Relaxed structures: Fe6Co2N

The outermost plane of Co on both faces of a (101) film of Fe6Co2N was replaced by Mn, Ni or Cu. The film has 18 atoms in its cell. They relaxed, at the in-plane lattice that an earlier step gave it.

A (101) film of Fe6Co2N, about 8 Å thick (on the ordered crystal's own axes), spin-polarized, relaxed in PBEsol:
18
Lattice="4.9765 0 0 -1.9288 4.5875 0 0 0 19.5164" pbc="T T F"
Fe 0.889 2.716 6.368
Co 4.527 0.298 6.721
Fe 2.039 0.264 6.831
Fe 3.595 2.605 6.831
N 1.989 1.985 7.595
Fe 0.452 1.39 8.637
Fe 1.942 3.632 8.637
Co -0.516 3.649 8.805
Fe 3.039 1.287 8.937
Fe 4.676 0.199 10.58
Co 1.325 2.426 10.712
Fe 2.286 0.097 10.88
Fe 3.844 2.442 10.88
N -1.179 4.09 11.922
Fe 0.699 1.223 12.686
Fe 2.192 3.469 12.686
Co 3.188 1.188 12.795
Fe -0.079 3.358 13.148

A (101) film of Fe6Co2N, about 8 Å thick (on the ordered crystal's own axes), spin-polarized, relaxed in r2SCAN:
18
Lattice="4.9765 0 0 -1.9288 4.5875 0 0 0 19.5164" pbc="T T F"
Fe 0.994 2.646 6.139
Fe 2.113 0.207 6.701
Co 4.607 0.246 6.681
Fe 3.676 2.559 6.701
N 2.06 1.937 7.5
Fe 0.524 1.349 8.648
Fe 2.007 3.582 8.648
Co -0.473 3.62 8.737
Fe 3.093 1.251 8.898
Fe 4.622 0.236 10.618
Co 1.283 2.454 10.779
Fe 2.215 0.138 10.869
Fe 3.779 2.492 10.869
N -1.251 4.137 12.017
Co 3.108 1.241 12.836
Fe 0.625 1.28 12.816
Fe 2.11 3.515 12.816
Fe -0.185 3.429 13.378

A (101) film of Fe6Co2N, about 8 Å thick (on the ordered crystal's own axes), with Mn for the outermost Co, spin-polarized, relaxed in PBEsol:
18
Lattice="4.9765 0 0 -1.9288 4.5875 0 0 0 19.7805" pbc="T T F"
Fe 0.882 2.72 6.496
Mn 4.566 0.273 6.59
Fe 2.094 0.248 7.012
Fe 3.631 2.562 7.012
N 2.008 1.972 7.697
Fe 0.473 1.382 8.766
Fe 1.957 3.616 8.766
Co -0.515 3.648 8.964
Fe 3.055 1.276 9.067
Fe 4.66 0.21 10.713
Co 1.325 2.426 10.816
Fe 2.265 0.105 11.015
Fe 3.829 2.458 11.015
N -1.198 4.102 12.083
Fe 0.645 1.239 12.768
Fe 2.155 3.513 12.768
Mn 3.149 1.214 13.191
Fe -0.072 3.354 13.285

A (101) film of Fe6Co2N, about 8 Å thick (on the ordered crystal's own axes), with Mn for the outermost Co, spin-polarized, relaxed in r2SCAN:
18
Lattice="4.9765 0 0 -1.9288 4.5875 0 0 0 19.7805" pbc="T T F"
Mn 4.654 0.214 5.997
Fe 1.01 2.635 6.372
Fe 2.168 0.15 6.928
Fe 3.75 2.531 6.928
N 2.119 1.898 7.632
Fe 0.51 1.341 8.703
Fe 2.01 3.598 8.703
Co -0.461 3.612 8.954
Fe 3.083 1.258 9.099
Fe 4.632 0.229 10.681
Co 1.27 2.462 10.826
Fe 2.228 0.146 11.077
Fe 3.777 2.477 11.077
N -1.309 4.176 12.148
Fe 0.57 1.337 12.852
Fe 2.036 3.544 12.852
Fe -0.2 3.439 13.409
Mn 3.061 1.272 13.783

A (101) film of Fe6Co2N, about 8 Å thick (on the ordered crystal's own axes), with Ni for the outermost Co, spin-polarized, relaxed in PBEsol:
18
Lattice="4.9765 0 0 -1.9288 4.5875 0 0 0 19.7805" pbc="T T F"
Fe 0.832 2.753 6.535
Ni 4.418 0.371 6.808
Fe 1.933 0.282 6.967
Fe 3.537 2.697 6.967
N 1.961 2.003 7.729
Fe 0.452 1.375 8.785
Fe 1.955 3.638 8.785
Fe 3.04 1.287 9.046
Co -0.494 3.634 8.954
Fe 4.675 0.2 10.735
Co 1.304 2.44 10.826
Fe 2.287 0.112 10.996
Fe 3.831 2.436 10.996
N -1.152 4.071 12.051
Fe 0.806 1.205 12.813
Fe 2.249 3.377 12.813
Ni 3.297 1.116 12.972
Fe -0.022 3.321 13.246

A (101) film of Fe6Co2N, about 8 Å thick (on the ordered crystal's own axes), with Ni for the outermost Co, spin-polarized, relaxed in r2SCAN:
18
Lattice="4.9765 0 0 -1.9288 4.5875 0 0 0 19.7805" pbc="T T F"
Fe 0.946 2.678 6.302
Fe 2.028 0.261 6.781
Fe 3.593 2.617 6.781
Ni 4.528 0.298 6.852
N 2.014 1.968 7.652
Fe 0.517 1.361 8.819
Co -0.491 3.633 8.848
Fe 1.993 3.583 8.819
Fe 3.082 1.259 9.018
Fe 4.633 0.228 10.763
Co 1.301 2.442 10.933
Fe 2.222 0.125 10.962
Fe 3.793 2.491 10.962
N -1.204 4.106 12.129
Ni 3.187 1.189 12.928
Fe 0.71 1.226 12.999
Fe 2.193 3.457 12.999
Fe -0.136 3.396 13.478

A (101) film of Fe6Co2N, about 8 Å thick (on the ordered crystal's own axes), with Cu for the outermost Co, spin-polarized, relaxed in PBEsol:
18
Lattice="4.9765 0 0 -1.9288 4.5875 0 0 0 19.7805" pbc="T T F"
Fe 0.98 2.655 6.454
Cu 4.626 0.233 6.561
Fe 2.143 0.158 7.057
Fe 3.733 2.551 7.057
N 2.07 1.931 7.699
Fe 0.471 1.372 8.678
Fe 1.966 3.621 8.678
Co -0.487 3.63 9.046
Fe 3.045 1.283 9.129
Fe 4.67 0.204 10.651
Co 1.297 2.445 10.734
Fe 2.267 0.115 11.102
Fe 3.82 2.453 11.102
N -1.26 4.143 12.081
Fe 0.595 1.329 12.724
Fe 2.053 3.523 12.724
Cu 3.089 1.254 13.22
Fe -0.17 3.419 13.326

A (101) film of Fe6Co2N, about 8 Å thick (on the ordered crystal's own axes), with Cu for the outermost Co, spin-polarized, relaxed in r2SCAN:
18
Lattice="4.9765 0 0 -1.9288 4.5875 0 0 0 19.7805" pbc="T T F"
Fe 0.934 2.685 6.308
Cu 4.511 0.309 6.573
Fe 2.025 0.214 6.877
Fe 3.635 2.638 6.877
N 2.022 1.963 7.634
Fe 0.493 1.347 8.773
Fe 1.998 3.611 8.773
Co -0.47 3.618 8.909
Fe 3.067 1.269 9.034
Fe 4.648 0.218 10.746
Co 1.28 2.456 10.872
Fe 2.245 0.14 11.008
Fe 3.789 2.463 11.008
N -1.212 4.111 12.146
Fe 0.714 1.273 12.903
Fe 2.151 3.436 12.903
Cu 3.204 1.178 13.207
Fe -0.125 3.389 13.472
